Cubic Sr3GeSe4 from first principles

Sr3GeSe4 was modelled from Ba3SnS4 (Pm-3m) by replacing Sn by Ge, then replacing S by Se, then replacing Ba by Sr.

We optimised the atoms and lattice with plane-wave PBEsol in Quantum ESPRESSO, keeping the symmetry. We then ran the hybrid PBE0 (VASP) on the result. For comparison we relaxed it with the machine-learned potential PET-MAD-S 1.6 and r2SCAN (VASP).

Computing times, on virtual CPUs of a shared server
Method | k-points | One run
PBEsol (Quantum ESPRESSO) | 4×4×4 | 2.2 min on 1 CPU
r2SCAN (VASP) | 4×4×4 | not given
PBE0 (VASP) | 2×2×2 | not given
PET-MAD-S 1.6 | n/a | under 1 s on 1 CPU
One run is the wall time to compute the 8-atom cell from scratch, at fixed geometry with those k-points, plus any analysis of its bands, orbitals and charges, which differs between methods.

A machine-learned potential finds that this structure, once disturbed, distorts and gains at least 64 meV per atom.

Property | Method and value
Band gap (eV) | PBEsol gives 1.01, PBE0 gives 2.25, r2SCAN gives 1.19
Formation energy (eV/atom) | PBEsol gives −1.541, PET-MAD-S 1.6 gives −1.793, r2SCAN gives −1.741
Volume per atom (Å³) | PBEsol gives 28.03, PET-MAD-S 1.6 gives 29.10, r2SCAN gives 29.14
Bulk modulus (GPa) | PBEsol gives 48, PET-MAD-S 1.6 gives 48
Harmonic-mean electron mass (m_e) | r2SCAN gives 0.164
Harmonic-mean hole mass (m_e) | r2SCAN gives 0.16
Shear modulus (GPa) | PBEsol gives 28, PET-MAD-S 1.6 gives 31

In PBEsol the gap is direct; the valence edge is mainly Se p and Ge s; the conduction edge is mainly Ge p.

At 0 K, PET-MAD-S 1.6 finds it unstable, with imaginary vibration at the zone centre (down to 152i cm⁻¹).

{"space_group": "Pm-3m (No. 221)", "abc_angstrom": [6.075, 6.075, 6.075], "angles": [90, 90, 90], "sites": [["Se", "1a", 0, 0, 0], ["Se", "3c", 0, 0.5, 0.5], ["Ge", "1b", 0.5, 0.5, 0.5], ["Sr", "3d", 0, 0, 0.5]]}

Sr has 6 Se at 3.04 Å; Ge has 6 Se at 3.04 Å.